Relaxed structures: MgZn5Te6

In MgZn5Te6, every Zn atom was replaced by Mn, Cd or Hg. Each began in the structure of MgZn5Te6, and the atoms and the lattice relaxed within its symmetry.

MgZn5Te6 (P3m1), relaxed in r2SCAN (VASP):
{"group": "P3m1", "cell": {"a": 4.348, "c": 21.571}, "sites": [["Mg", "1a", 0, 0, 0.1675], ["Te", "1a", 0, 0, 0.2975], ["Te", "1a", 0, 0, 0.6261], ["Te", "1a", 0, 0, 0.954], ["Te", "1c", "2/3", "1/3", 0.1175], ["Te", "1c", "2/3", "1/3", 0.4622], ["Te", "1c", "2/3", "1/3", 0.7901], ["Zn", "1a", 0, 0, 0.5032], ["Zn", "1a", 0, 0, 0.831], ["Zn", "1c", "2/3", "1/3", 0.3392], ["Zn", "1c", "2/3", "1/3", 0.667], ["Zn", "1c", "2/3", "1/3", 0.9947]]}

MgMn5Te6 (P3m1), spin-polarized, relaxed in PBEsol (GPAW):
{"group": "P3m1", "cell": {"a": 4.456, "c": 21.672}, "sites": [["Mg", "1a", 0, 0, 0.1671], ["Mn", "1a", 0, 0, 0.5009], ["Mn", "1a", 0, 0, 0.8314], ["Mn", "1c", "2/3", "1/3", 0.3358], ["Mn", "1c", "2/3", "1/3", 0.6661], ["Mn", "1c", "2/3", "1/3", 0.9966], ["Te", "1a", 0, 0, 0.2963], ["Te", "1a", 0, 0, 0.6262], ["Te", "1a", 0, 0, 0.9567], ["Te", "1c", "2/3", "1/3", 0.1207], ["Te", "1c", "2/3", "1/3", 0.4609], ["Te", "1c", "2/3", "1/3", 0.7914]]}

MgCd5Te6 (P3m1), relaxed in r2SCAN (VASP):
{"group": "P3m1", "cell": {"a": 4.626, "c": 22.731}, "sites": [["Cd", "1a", 0, 0, 0.4993], ["Cd", "1a", 0, 0, 0.8343], ["Cd", "1c", "2/3", "1/3", 0.0022], ["Cd", "1c", "2/3", "1/3", 0.3319], ["Cd", "1c", "2/3", "1/3", 0.6668], ["Mg", "1a", 0, 0, 0.1658], ["Te", "1a", 0, 0, 0.2892], ["Te", "1a", 0, 0, 0.6245], ["Te", "1a", 0, 0, 0.9596], ["Te", "1c", "2/3", "1/3", 0.1274], ["Te", "1c", "2/3", "1/3", 0.457], ["Te", "1c", "2/3", "1/3", 0.792]]}

MgHg5Te6 (P3m1), relaxed in r2SCAN (VASP):
{"group": "P3m1", "cell": {"a": 4.634, "c": 22.781}, "sites": [["Hg", "1a", 0, 0, 0.499], ["Hg", "1a", 0, 0, 0.8345], ["Hg", "1c", "2/3", "1/3", 0.0025], ["Hg", "1c", "2/3", "1/3", 0.3317], ["Hg", "1c", "2/3", "1/3", 0.6668], ["Mg", "1a", 0, 0, 0.1654], ["Te", "1a", 0, 0, 0.289], ["Te", "1a", 0, 0, 0.6243], ["Te", "1a", 0, 0, 0.9598], ["Te", "1c", "2/3", "1/3", 0.1282], ["Te", "1c", "2/3", "1/3", 0.4568], ["Te", "1c", "2/3", "1/3", 0.7921]]}

MgHg5Te6 (P3m1), relaxed in PBEsol (GPAW):
{"group": "P3m1", "cell": {"a": 4.594, "c": 22.564}, "sites": [["Hg", "1a", 0, 0, 0.4992], ["Hg", "1a", 0, 0, 0.8342], ["Hg", "1c", "2/3", "1/3", 0.0018], ["Hg", "1c", "2/3", "1/3", 0.3322], ["Hg", "1c", "2/3", "1/3", 0.6667], ["Mg", "1a", 0, 0, 0.1656], ["Te", "1a", 0, 0, 0.2899], ["Te", "1a", 0, 0, 0.6245], ["Te", "1a", 0, 0, 0.9594], ["Te", "1c", "2/3", "1/3", 0.1272], ["Te", "1c", "2/3", "1/3", 0.4573], ["Te", "1c", "2/3", "1/3", 0.792]]}

MgCd5Te6 (P3m1), held on the lattice of MgZn5Te6, relaxed in r2SCAN (VASP):
{"group": "P3m1", "cell": {"a": 4.348, "c": 21.569}, "sites": [["Cd", "1a", 0, 0, 0.4994], ["Cd", "1a", 0, 0, 0.8356], ["Cd", "1c", "2/3", "1/3", 0.0042], ["Cd", "1c", "2/3", "1/3", 0.3316], ["Cd", "1c", "2/3", "1/3", 0.6675], ["Mg", "1a", 0, 0, 0.165], ["Te", "1a", 0, 0, 0.287], ["Te", "1a", 0, 0, 0.6237], ["Te", "1a", 0, 0, 0.9599], ["Te", "1c", "2/3", "1/3", 0.1287], ["Te", "1c", "2/3", "1/3", 0.4557], ["Te", "1c", "2/3", "1/3", 0.7918]]}

MgCd5Te6 (P3m1), held on the lattice of MgZn5Te6, relaxed in PBEsol (GPAW):
{"group": "P3m1", "cell": {"a": 4.307, "c": 21.404}, "sites": [["Cd", "1a", 0, 0, 0.4999], ["Cd", "1a", 0, 0, 0.8352], ["Cd", "1c", "2/3", "1/3", 0.0032], ["Cd", "1c", "2/3", "1/3", 0.3324], ["Cd", "1c", "2/3", "1/3", 0.6675], ["Mg", "1a", 0, 0, 0.1655], ["Te", "1a", 0, 0, 0.2881], ["Te", "1a", 0, 0, 0.6239], ["Te", "1a", 0, 0, 0.9592], ["Te", "1c", "2/3", "1/3", 0.1273], ["Te", "1c", "2/3", "1/3", 0.4563], ["Te", "1c", "2/3", "1/3", 0.7916]]}
